Relaxed structures: MnPd2Ga

One point defect at a time was put into MnPd2Ga: Mn vacancy; Pd-on-Mn antisite. The perfect cell has 32 atoms. Its lattice was held, and the atoms relaxed.

MnPd2Ga (P4/mmm), spin-polarized, relaxed in PBEsol:
{"group": "P4/mmm", "cell": {"a": 3.962, "c": 3.616}, "sites": [["Ga", "1c", 0.5, 0.5, 0], ["Mn", "1a", 0, 0, 0], ["Pd", "2e", 0, 0.5, 0.5]]}

MnPd2Ga (P4/mmm), spin-polarized, relaxed in r2SCAN:
{"group": "P4/mmm", "cell": {"a": 4.042, "c": 3.596}, "sites": [["Ga", "1c", 0.5, 0.5, 0], ["Mn", "1a", 0, 0, 0], ["Pd", "2e", 0, 0.5, 0.5]]}

A neutral Mn vacancy in MnPd2Ga (P4/mmm), 32-atom cell, spin-polarized, relaxed in PBEsol:
{"group": "I4/mmm", "cell": {"a": 7.925, "c": 14.466}, "sites": [["Ga", "8f", 0.25, 0.25, 0.25], ["Ga", "8h", 0.2418, 0.2418, 0], ["Mn", "2b", 0, 0, 0.5], ["Mn", "4c", 0, 0.5, 0], ["Mn", "4d", 0, 0.5, 0.25], ["Mn", "4e", 0, 0, 0.2507], ["Pd", "16n", 0, 0.2493, 0.1249], ["Pd", "16n", 0, 0.2499, 0.3764]]}

A neutral Mn vacancy in MnPd2Ga (P4/mmm), 32-atom cell, spin-polarized, relaxed in r2SCAN:
{"group": "I4/mmm", "cell": {"a": 8.083, "c": 14.382}, "sites": [["Ga", "8f", 0.25, 0.25, 0.25], ["Ga", "8h", 0.2418, 0.2418, 0], ["Mn", "2b", 0, 0, 0.5], ["Mn", "4c", 0, 0.5, 0], ["Mn", "4d", 0, 0.5, 0.25], ["Mn", "4e", 0, 0, 0.2503], ["Pd", "16n", 0, 0.2488, 0.1241], ["Pd", "16n", 0, 0.25, 0.3763]]}

A neutral Pd-on-Mn antisite in MnPd2Ga (P4/mmm), 32-atom cell, spin-polarized, relaxed in PBEsol:
{"group": "I4/mmm", "cell": {"a": 7.925, "c": 14.466}, "sites": [["Ga", "8f", 0.25, 0.25, 0.25], ["Ga", "8h", 0.2408, 0.2408, 0], ["Mn", "2b", 0, 0, 0.5], ["Mn", "4c", 0, 0.5, 0], ["Mn", "4d", 0, 0.5, 0.25], ["Mn", "4e", 0, 0, 0.2533], ["Pd", "2a", 0, 0, 0], ["Pd", "16n", 0, 0.2497, 0.3775], ["Pd", "16n", 0, 0.253, 0.1303]]}

A neutral Pd-on-Mn antisite in MnPd2Ga (P4/mmm), 32-atom cell, spin-polarized, relaxed in r2SCAN:
{"group": "I4/mmm", "cell": {"a": 8.083, "c": 14.382}, "sites": [["Ga", "8f", 0.25, 0.25, 0.25], ["Ga", "8h", 0.2398, 0.2398, 0], ["Mn", "2b", 0, 0, 0.5], ["Mn", "4c", 0, 0.5, 0], ["Mn", "4d", 0, 0.5, 0.25], ["Mn", "4e", 0, 0, 0.2529], ["Pd", "2a", 0, 0, 0], ["Pd", "16n", 0, 0.2497, 0.3775], ["Pd", "16n", 0, 0.2527, 0.1302]]}
